Relaxed structures: ScBiFe2O6

One point defect at a time was put into ScBiFe2O6: Bi-on-Sc antisite; Bi vacancy. The perfect cell has 40 atoms. Its lattice was held, and the atoms relaxed.

A neutral Bi-on-Sc antisite in ScBiFe2O6 (R3), 40-atom cell, spin-polarized, relaxed in PBE (VASP):
{"group": "R3", "cell": {"a": 10.833, "c": 14.08}, "sites": [["Bi", "3a", 0, 0, 0.0039], ["Bi", "3a", 0, 0, 0.5041], ["Bi", "9b", 0.0054, 0.5032, 0.0031], ["Fe", "3a", 0, 0, 0.2747], ["Fe", "3a", 0, 0, 0.7803], ["Fe", "9b", 0.0069, 0.4983, 0.7806], ["Fe", "9b", 0.1694, 0.3402, 0.6113], ["O", "9b", 0.0165, 0.1673, 0.2119], ["O", "9b", 0.0237, 0.6745, 0.215], ["O", "9b", 0.0407, 0.8664, 0.7148], ["O", "9b", 0.0509, 0.3683, 0.7167], ["O", "9b", 0.1273, 0.4524, 0.2157], ["O", "9b", 0.1292, 0.6754, 0.7166], ["O", "9b", 0.1545, 0.0103, 0.881], ["O", "9b", 0.1627, 0.1139, 0.3829], ["Sc", "9b", 0.0018, 0.5038, 0.4908]]}
